Relaxed structures from a DFT study of Be on B's site in BAs (F-43m)

They can include metastable forms and reference structures, such as a clean host or a free molecule. Learned potentials proposed many of the starting structures, and made any amorphous part.

A periodic cell (As27B26Be, charge -1), relaxed in r2SCAN:
54
Lattice="-7.1767 0 7.1767 0 7.1767 7.1767 -7.1767 7.1767 0" pbc="T T T"
Be -7.176 7.178 0.019
As -3.587 3.59 3.581
As -5.982 5.985 3.576
As -8.369 8.371 3.576
B -9.571 4.782 4.789
B -4.787 4.788 4.786
B -7.176 7.178 4.787
B -9.564 9.567 4.786
As -5.979 3.583 5.977
As -8.373 5.98 5.978
As -3.581 5.981 5.976
As -10.77 8.375 5.976
As -5.979 8.376 5.978
As -8.372 10.774 5.977
B -7.174 4.783 7.18
B -9.57 7.179 7.179
B -4.782 7.176 7.179
B -11.949 9.581 7.195
B -7.178 9.572 7.179
B -9.58 11.951 7.195
As -8.369 3.58 8.367
As -10.773 5.984 8.368
As -5.979 5.981 8.372
As -13.126 8.403 8.393
As -8.373 8.375 8.373
As -3.579 8.372 8.368
As -10.765 10.766 8.366
As -5.983 10.776 8.367
As -8.404 13.129 8.393
B -9.565 4.788 9.565
B -11.952 7.195 9.58
B -7.176 7.177 9.575
B -14.335 9.577 9.579
B -9.569 9.571 9.577
B -4.787 9.568 9.566
B -11.96 11.961 9.577
B -7.193 11.955 9.579
B -9.577 14.337 9.582
As -8.373 5.981 10.768
As -10.761 8.366 10.766
As -5.979 8.374 10.768
As -13.165 10.768 10.766
As -8.364 10.763 10.766
As -10.767 13.165 10.766
B -9.574 7.194 11.958
B -11.957 9.573 11.965
B -7.192 9.575 11.96
B -14.336 11.957 11.959
B -11.954 14.338 11.959
As -8.391 8.391 13.131
As -13.138 13.141 13.13
As -10.765 10.766 13.166
B -9.571 9.573 14.338
B -11.958 11.96 14.338

A periodic cell (As27B26Be, charge +1), relaxed in r2SCAN:
54
Lattice="-7.1767 0 7.1767 0 7.1767 7.1767 -7.1767 7.1767 0" pbc="T T T"
As -3.597 3.581 3.586
As -5.99 5.974 3.589
As -8.381 8.364 3.589
B -2.401 2.384 4.769
B -4.796 4.776 4.769
B -7.186 7.169 4.769
As -5.995 3.576 5.979
As -8.384 5.971 5.979
As -3.594 5.978 5.978
As -10.779 8.359 5.979
As -5.988 8.367 5.979
As -8.377 10.761 5.978
B -4.79 2.388 7.153
B -7.188 4.776 7.161
B -2.403 4.775 7.152
B -9.579 7.168 7.161
B -4.793 7.17 7.161
B -7.184 9.563 7.161
As -8.381 3.576 8.37
As -10.779 5.974 8.369
As -5.991 5.974 8.369
As -13.13 8.399 8.426
As -8.381 8.364 8.368
As -3.594 8.365 8.37
As -10.774 10.757 8.379
As -5.991 10.761 8.37
As -8.417 13.115 8.427
B -9.577 4.778 9.548
B -4.795 9.561 9.55
B -7.176 2.393 9.56
B -4.795 4.779 9.55
B -11.96 7.177 9.562
B -7.186 7.169 9.552
B -2.411 7.162 9.561
B -9.576 9.559 9.551
B -7.194 11.945 9.56
As -8.381 5.974 10.767
As -10.768 8.363 10.772
As -5.992 8.363 10.767
As -13.169 10.761 10.77
As -8.379 10.753 10.771
As -10.78 13.151 10.771
B -7.172 4.772 11.933
B -9.583 7.181 11.934
B -4.788 7.157 11.932
B -11.967 9.564 11.944
B -7.2 9.566 11.934
B -9.581 11.95 11.944
As -8.405 8.389 13.139
As -13.144 13.124 13.136
As -10.774 10.757 13.168
Be -7.181 7.169 14.332
B -9.584 9.567 14.321
B -11.965 11.947 14.321

A periodic cell (As64B63Be, charge +1), relaxed in r2SCAN:
128
Lattice="-9.5689 0 9.5689 0 9.5689 9.5689 -9.5689 9.5689 0" pbc="T T T"
B -4.783 2.397 2.393
B -7.177 4.788 2.394
B -11.969 9.569 2.403
As -3.588 3.585 3.59
As -5.981 5.978 3.59
As -8.374 8.37 3.586
As -10.761 10.759 3.586
B -4.786 0.008 4.788
B -7.179 2.395 4.79
B -2.39 2.396 4.785
B -9.572 4.787 4.788
B -4.785 4.789 4.788
B -11.96 7.183 4.788
B -7.179 7.184 4.786
B -9.567 9.573 4.785
As -5.983 3.584 5.985
As -8.374 5.978 5.983
As -3.588 5.977 5.984
As -10.764 8.371 5.983
As -5.98 8.37 5.982
As -13.157 10.761 5.983
As -8.372 10.761 5.982
As -10.764 13.152 5.981
B -4.787 2.394 7.182
B -11.962 4.791 7.179
B -7.181 4.789 7.182
B -14.353 7.181 7.18
B -9.569 7.181 7.18
B -4.783 7.184 7.181
B -16.739 9.568 7.173
B -11.961 9.572 7.18
B -7.175 9.574 7.179
B -9.567 11.965 7.179
B -11.959 14.357 7.181
As -8.377 3.579 8.379
As -10.765 5.978 8.376
As -5.983 5.979 8.374
As -13.158 8.37 8.376
As -8.373 8.372 8.373
As -3.584 8.37 8.378
As -15.556 10.759 8.381
As -10.765 10.762 8.374
As -5.979 10.761 8.376
As -13.157 13.151 8.375
As -8.372 13.153 8.376
As -10.764 15.543 8.378
Be -9.568 0.008 9.575
B -14.353 4.789 9.568
B -9.569 4.791 9.572
B -4.784 4.79 9.572
B -11.962 7.181 9.571
B -7.178 7.183 9.571
B -14.355 9.573 9.573
B -9.569 9.574 9.572
B -4.782 9.573 9.572
B -16.734 11.982 9.588
B -11.961 11.963 9.573
B -7.175 11.965 9.571
B -9.568 14.357 9.574
B -11.974 16.736 9.585
As -10.763 3.58 10.765
As -13.157 5.977 10.767
As -8.374 5.98 10.767
As -15.553 8.37 10.766
As -10.767 8.37 10.767
As -5.981 8.371 10.767
As -17.909 10.789 10.803
As -13.159 10.761 10.769
As -8.372 10.764 10.767
As -3.583 10.76 10.765
As -15.543 13.161 10.765
As -10.765 13.151 10.769
As -5.979 13.154 10.767
As -13.168 15.534 10.768
As -8.372 15.544 10.768
As -10.801 17.888 10.805
B -11.96 4.789 11.961
B -7.177 4.791 11.964
B -14.355 7.183 11.962
B -9.57 7.183 11.964
B -4.785 7.183 11.963
B -16.732 9.588 11.977
B -11.961 9.573 11.965
B -7.178 9.574 11.964
B -19.123 11.982 11.976
B -14.355 11.966 11.965
B -9.569 11.964 11.965
B -11.962 14.357 11.966
B -9.581 16.736 11.977
As -10.766 5.978 13.158
As -13.158 8.369 13.159
As -8.373 8.371 13.16
As -15.543 10.756 13.167
As -10.766 10.761 13.162
As -5.982 10.763 13.159
As -17.945 13.161 13.166
As -13.159 13.151 13.16
As -8.373 13.153 13.16
As -15.55 15.544 13.159
As -10.764 15.535 13.17
As -13.163 17.936 13.166
B -9.567 4.791 14.357
B -11.959 7.184 14.358
B -7.177 7.181 14.355
B -14.352 9.578 14.356
B -9.569 9.573 14.358
B -16.745 11.966 14.355
B -11.963 11.967 14.357
B -14.353 14.359 14.357
As -13.164 10.758 15.546
As -10.765 13.159 15.547
As -17.941 15.535 15.543
As -15.545 17.934 15.548
As -10.763 8.37 15.557
As -8.377 10.76 15.559
As -15.549 13.15 15.551
As -13.156 15.545 15.552
B -11.973 9.589 16.737
B -14.353 11.966 16.747
B -9.586 11.98 16.738
B -16.744 14.357 16.748
B -19.125 16.736 16.736
As -10.797 10.787 17.915
As -13.163 13.159 17.945
As -15.54 15.535 17.945
As -17.908 17.888 17.912
B -11.973 11.981 19.126
B -16.732 16.736 19.129

A periodic cell (As64B63Be, charge -1), relaxed in r2SCAN:
128
Lattice="-9.5689 0 9.5689 0 9.5689 9.5689 -9.5689 9.5689 0" pbc="T T T"
Be -0.001 0.001 0.001
As -3.586 3.586 3.586
As -5.981 5.981 3.587
As -8.374 8.375 3.584
As -10.762 10.762 3.583
B -4.784 4.783 4.784
B -7.179 7.179 4.784
B -9.568 9.569 4.785
B -11.958 11.958 4.784
As -5.981 3.586 5.982
As -8.373 5.98 5.98
As -3.587 5.981 5.981
As -10.766 8.371 5.978
As -5.98 8.373 5.98
As -13.158 10.763 5.979
As -8.37 10.767 5.978
As -10.764 13.158 5.98
B -7.179 4.784 7.179
B -9.57 7.177 7.176
B -4.784 7.179 7.179
B -11.961 9.567 7.176
B -7.176 9.57 7.176
B -14.354 11.957 7.18
B -9.567 11.961 7.176
B -11.958 14.354 7.18
As -8.375 3.584 8.375
As -10.767 5.978 8.37
As -5.98 5.98 8.373
As -13.159 8.371 8.371
As -8.371 8.372 8.371
As -3.585 8.375 8.375
As -15.553 10.762 8.377
As -10.766 10.766 8.372
As -5.978 10.767 8.37
As -13.158 13.158 8.374
As -8.371 13.16 8.371
As -10.763 15.553 8.376
B -9.569 4.787 9.569
B -11.961 7.177 9.568
B -7.176 7.177 9.57
B -14.352 9.569 9.57
B -9.569 9.569 9.569
B -4.786 9.569 9.569
B -16.735 11.973 9.584
B -11.961 11.961 9.57
B -7.176 11.961 9.567
B -14.353 14.354 9.575
B -9.569 14.353 9.57
B -11.972 16.736 9.583
As -10.762 3.584 10.762
As -13.157 5.98 10.764
As -8.37 5.978 10.767
As -15.554 8.375 10.764
As -10.765 8.372 10.766
As -5.978 8.37 10.767
As -17.91 10.797 10.796
As -13.159 10.768 10.768
As -8.372 10.766 10.766
As -3.584 10.762 10.762
As -15.544 13.162 10.759
As -10.767 13.159 10.767
As -5.979 13.158 10.764
As -13.162 15.545 10.758
As -8.375 15.553 10.763
As -10.795 17.909 10.796
B -11.958 4.784 11.958
B -14.353 7.18 11.958
B -9.568 7.177 11.961
B -16.734 9.585 11.973
B -11.961 9.57 11.961
B -7.177 9.567 11.961
B -19.122 11.973 11.972
B -14.356 11.965 11.964
B -9.57 11.961 11.961
B -4.784 11.958 11.958
B -16.742 14.351 11.964
B -11.963 14.357 11.963
B -7.179 14.354 11.959
B -14.35 16.744 11.963
B -9.583 16.735 11.973
B -11.971 19.123 11.971
As -10.763 5.979 13.158
As -13.157 8.374 13.158
As -8.371 8.371 13.16
As -15.543 10.76 13.163
As -10.768 10.767 13.16
As -5.98 10.763 13.158
As -17.947 13.163 13.163
As -13.156 13.157 13.156
As -8.374 13.157 13.158
As -10.759 15.544 13.163
As -15.55 15.552 13.156
As -13.161 17.948 13.162
B -11.958 7.179 14.354
B -14.353 9.574 14.353
B -9.57 9.569 14.352
B -16.743 11.965 14.351
B -11.964 11.964 14.356
B -7.18 11.957 14.355
B -19.131 14.354 14.354
B -14.354 14.354 14.353
B -9.574 14.354 14.354
B -16.744 16.744 14.357
B -11.963 16.744 14.351
B -14.354 19.13 14.354
As -13.163 10.759 15.544
As -10.76 13.163 15.544
As -17.948 15.545 15.546
As -13.157 15.551 15.55
As -15.546 17.948 15.546
As -10.763 8.375 15.554
As -8.376 10.762 15.554
As -15.55 13.158 15.55
B -11.972 9.584 16.735
B -14.351 11.964 16.743
B -9.584 11.973 16.735
B -16.744 14.356 16.744
B -11.964 14.352 16.743
B -19.124 16.736 16.736
B -14.356 16.744 16.744
B -16.737 19.123 16.737
As -10.796 10.797 17.91
As -13.163 13.163 17.947
As -15.545 15.545 17.947
As -17.912 17.91 17.913
B -11.972 11.973 19.123
B -14.354 14.354 19.131
B -16.734 16.735 19.124

A periodic cell (As27B26Be, charge +1), relaxed in HSE06:
54
Lattice="-7.1767 0 7.1767 0 7.1767 7.1767 -7.1767 7.1767 0" pbc="T T T"
As -3.597 3.581 3.586
As -5.99 5.974 3.589
As -8.381 8.364 3.589
B -2.401 2.384 4.769
B -4.796 4.776 4.769
B -7.186 7.169 4.769
As -5.995 3.576 5.979
As -8.384 5.971 5.979
As -3.594 5.978 5.978
As -10.779 8.359 5.979
As -5.988 8.367 5.979
As -8.377 10.761 5.978
B -4.79 2.388 7.153
B -7.188 4.776 7.161
B -2.403 4.775 7.152
B -9.579 7.168 7.161
B -4.793 7.17 7.161
B -7.184 9.563 7.161
As -8.381 3.576 8.37
As -10.779 5.974 8.369
As -5.991 5.974 8.369
As -13.13 8.399 8.426
As -8.381 8.364 8.368
As -3.594 8.365 8.37
As -10.774 10.757 8.379
As -5.991 10.761 8.37
As -8.417 13.115 8.427
B -9.577 4.778 9.548
B -4.795 9.561 9.55
B -7.176 2.393 9.56
B -4.795 4.779 9.55
B -11.96 7.177 9.562
B -7.186 7.169 9.552
B -2.411 7.162 9.561
B -9.576 9.559 9.551
B -7.194 11.945 9.56
As -8.381 5.974 10.767
As -10.768 8.363 10.772
As -5.992 8.363 10.767
As -13.169 10.761 10.77
As -8.379 10.753 10.771
As -10.78 13.151 10.771
B -7.172 4.772 11.933
B -9.583 7.181 11.934
B -4.788 7.157 11.932
B -11.967 9.564 11.944
B -7.2 9.566 11.934
B -9.581 11.95 11.944
As -8.405 8.389 13.139
As -13.144 13.124 13.136
As -10.774 10.757 13.168
Be -7.181 7.169 14.332
B -9.584 9.567 14.321
B -11.965 11.947 14.321

A periodic cell (As27B26Be, charge -1), relaxed in HSE06:
54
Lattice="-7.1767 0 7.1767 0 7.1767 7.1767 -7.1767 7.1767 0" pbc="T T T"
Be -7.176 7.178 0.019
As -3.587 3.59 3.581
As -5.982 5.985 3.576
As -8.369 8.371 3.576
B -9.571 4.782 4.789
B -4.787 4.788 4.786
B -7.176 7.178 4.787
B -9.564 9.567 4.786
As -5.979 3.583 5.977
As -8.373 5.98 5.978
As -3.581 5.981 5.976
As -10.77 8.375 5.976
As -5.979 8.376 5.978
As -8.372 10.774 5.977
B -7.174 4.783 7.18
B -9.57 7.179 7.179
B -4.782 7.176 7.179
B -11.949 9.581 7.195
B -7.178 9.572 7.179
B -9.58 11.951 7.195
As -8.369 3.58 8.367
As -10.773 5.984 8.368
As -5.979 5.981 8.372
As -13.126 8.403 8.393
As -8.373 8.375 8.373
As -3.579 8.372 8.368
As -10.765 10.766 8.366
As -5.983 10.776 8.367
As -8.404 13.129 8.393
B -9.565 4.788 9.565
B -11.952 7.195 9.58
B -7.176 7.177 9.575
B -14.335 9.577 9.579
B -9.569 9.571 9.577
B -4.787 9.568 9.566
B -11.96 11.961 9.577
B -7.193 11.955 9.579
B -9.577 14.337 9.582
As -8.373 5.981 10.768
As -10.761 8.366 10.766
As -5.979 8.374 10.768
As -13.165 10.768 10.766
As -8.364 10.763 10.766
As -10.767 13.165 10.766
B -9.574 7.194 11.958
B -11.957 9.573 11.965
B -7.192 9.575 11.96
B -14.336 11.957 11.959
B -11.954 14.338 11.959
As -8.391 8.391 13.131
As -13.138 13.141 13.13
As -10.765 10.766 13.166
B -9.571 9.573 14.338
B -11.958 11.96 14.338

A periodic cell (As27B26Be, net moment 1 μB), relaxed in HSE06:
54
Lattice="-7.1767 0 7.1767 0 7.1767 7.1767 -7.1767 7.1767 0" pbc="T T T"
As -3.584 3.587 3.584
As -5.977 5.981 3.583
As -8.366 8.369 3.584
B -4.782 4.784 4.779
B -7.171 7.175 4.779
B -9.562 9.566 4.778
As -5.978 3.581 5.979
As -8.368 5.978 5.979
As -3.578 5.982 5.978
As -10.764 8.369 5.978
As -5.974 8.372 5.979
As -8.366 10.769 5.979
B -7.171 4.781 7.171
Be -14.349 7.176 7.177
B -9.565 7.175 7.172
B -4.778 7.175 7.171
B -11.949 9.574 7.174
B -7.171 9.569 7.171
B -9.571 11.952 7.174
As -8.366 3.58 8.369
As -10.766 5.981 8.369
As -5.976 5.979 8.371
As -13.119 8.404 8.412
As -8.367 8.371 8.37
As -3.577 8.37 8.369
As -10.76 10.763 8.374
As -5.978 10.771 8.369
As -8.402 13.124 8.412
B -9.561 4.785 9.558
B -4.78 4.783 9.564
B -11.947 7.188 9.572
B -7.171 7.175 9.565
B -14.336 9.576 9.572
B -9.563 9.566 9.564
B -4.782 9.566 9.558
B -7.185 11.951 9.571
B -9.574 14.34 9.573
As -8.367 5.98 10.769
As -10.756 8.367 10.769
As -5.976 8.371 10.769
As -13.158 10.767 10.77
As -8.363 10.76 10.769
As -10.765 13.16 10.77
B -9.57 7.19 11.947
B -7.187 9.572 11.948
B -14.333 11.955 11.948
B -11.95 14.337 11.947
B -11.954 9.57 11.956
B -9.566 11.957 11.956
As -8.39 8.393 13.135
As -13.131 13.135 13.135
As -10.76 10.764 13.167
B -9.569 9.572 14.33
B -11.952 11.956 14.33

A periodic cell (As27B26Be, charge +1), relaxed in DD-RSH-CAM:
54
Lattice="-7.1767 0 7.1767 0 7.1767 7.1767 -7.1767 7.1767 0" pbc="T T T"
As -3.597 3.581 3.586
As -5.99 5.974 3.589
As -8.381 8.364 3.589
B -2.401 2.384 4.769
B -4.796 4.776 4.769
B -7.186 7.169 4.769
As -5.995 3.576 5.979
As -8.384 5.971 5.979
As -3.594 5.978 5.978
As -10.779 8.359 5.979
As -5.988 8.367 5.979
As -8.377 10.761 5.978
B -4.79 2.388 7.153
B -7.188 4.776 7.161
B -2.403 4.775 7.152
B -9.579 7.168 7.161
B -4.793 7.17 7.161
B -7.184 9.563 7.161
As -8.381 3.576 8.37
As -10.779 5.974 8.369
As -5.991 5.974 8.369
As -13.13 8.399 8.426
As -8.381 8.364 8.368
As -3.594 8.365 8.37
As -10.774 10.757 8.379
As -5.991 10.761 8.37
As -8.417 13.115 8.427
B -9.577 4.778 9.548
B -4.795 9.561 9.55
B -7.176 2.393 9.56
B -4.795 4.779 9.55
B -11.96 7.177 9.562
B -7.186 7.169 9.552
B -2.411 7.162 9.561
B -9.576 9.559 9.551
B -7.194 11.945 9.56
As -8.381 5.974 10.767
As -10.768 8.363 10.772
As -5.992 8.363 10.767
As -13.169 10.761 10.77
As -8.379 10.753 10.771
As -10.78 13.151 10.771
B -7.172 4.772 11.933
B -9.583 7.181 11.934
B -4.788 7.157 11.932
B -11.967 9.564 11.944
B -7.2 9.566 11.934
B -9.581 11.95 11.944
As -8.405 8.389 13.139
As -13.144 13.124 13.136
As -10.774 10.757 13.168
Be -7.181 7.169 14.332
B -9.584 9.567 14.321
B -11.965 11.947 14.321

A periodic cell (As27B26Be, charge -1), relaxed in DD-RSH-CAM:
54
Lattice="-7.1767 0 7.1767 0 7.1767 7.1767 -7.1767 7.1767 0" pbc="T T T"
Be -7.176 7.178 0.019
As -3.587 3.59 3.581
As -5.982 5.985 3.576
As -8.369 8.371 3.576
B -9.571 4.782 4.789
B -4.787 4.788 4.786
B -7.176 7.178 4.787
B -9.564 9.567 4.786
As -5.979 3.583 5.977
As -8.373 5.98 5.978
As -3.581 5.981 5.976
As -10.77 8.375 5.976
As -5.979 8.376 5.978
As -8.372 10.774 5.977
B -7.174 4.783 7.18
B -9.57 7.179 7.179
B -4.782 7.176 7.179
B -11.949 9.581 7.195
B -7.178 9.572 7.179
B -9.58 11.951 7.195
As -8.369 3.58 8.367
As -10.773 5.984 8.368
As -5.979 5.981 8.372
As -13.126 8.403 8.393
As -8.373 8.375 8.373
As -3.579 8.372 8.368
As -10.765 10.766 8.366
As -5.983 10.776 8.367
As -8.404 13.129 8.393
B -9.565 4.788 9.565
B -11.952 7.195 9.58
B -7.176 7.177 9.575
B -14.335 9.577 9.579
B -9.569 9.571 9.577
B -4.787 9.568 9.566
B -11.96 11.961 9.577
B -7.193 11.955 9.579
B -9.577 14.337 9.582
As -8.373 5.981 10.768
As -10.761 8.366 10.766
As -5.979 8.374 10.768
As -13.165 10.768 10.766
As -8.364 10.763 10.766
As -10.767 13.165 10.766
B -9.574 7.194 11.958
B -11.957 9.573 11.965
B -7.192 9.575 11.96
B -14.336 11.957 11.959
B -11.954 14.338 11.959
As -8.391 8.391 13.131
As -13.138 13.141 13.13
As -10.765 10.766 13.166
B -9.571 9.573 14.338
B -11.958 11.96 14.338

A periodic cell (As27B26Be, net moment 1 μB), relaxed in DD-RSH-CAM:
54
Lattice="-7.1767 0 7.1767 0 7.1767 7.1767 -7.1767 7.1767 0" pbc="T T T"
As -3.584 3.587 3.584
As -5.977 5.981 3.583
As -8.366 8.369 3.584
B -4.782 4.784 4.779
B -7.171 7.175 4.779
B -9.562 9.566 4.778
As -5.978 3.581 5.979
As -8.368 5.978 5.979
As -3.578 5.982 5.978
As -10.764 8.369 5.978
As -5.974 8.372 5.979
As -8.366 10.769 5.979
B -7.171 4.781 7.171
Be -14.349 7.176 7.177
B -9.565 7.175 7.172
B -4.778 7.175 7.171
B -11.949 9.574 7.174
B -7.171 9.569 7.171
B -9.571 11.952 7.174
As -8.366 3.58 8.369
As -10.766 5.981 8.369
As -5.976 5.979 8.371
As -13.119 8.404 8.412
As -8.367 8.371 8.37
As -3.577 8.37 8.369
As -10.76 10.763 8.374
As -5.978 10.771 8.369
As -8.402 13.124 8.412
B -9.561 4.785 9.558
B -4.78 4.783 9.564
B -11.947 7.188 9.572
B -7.171 7.175 9.565
B -14.336 9.576 9.572
B -9.563 9.566 9.564
B -4.782 9.566 9.558
B -7.185 11.951 9.571
B -9.574 14.34 9.573
As -8.367 5.98 10.769
As -10.756 8.367 10.769
As -5.976 8.371 10.769
As -13.158 10.767 10.77
As -8.363 10.76 10.769
As -10.765 13.16 10.77
B -9.57 7.19 11.947
B -7.187 9.572 11.948
B -14.333 11.955 11.948
B -11.95 14.337 11.947
B -11.954 9.57 11.956
B -9.566 11.957 11.956
As -8.39 8.393 13.135
As -13.131 13.135 13.135
As -10.76 10.764 13.167
B -9.569 9.572 14.33
B -11.952 11.956 14.33
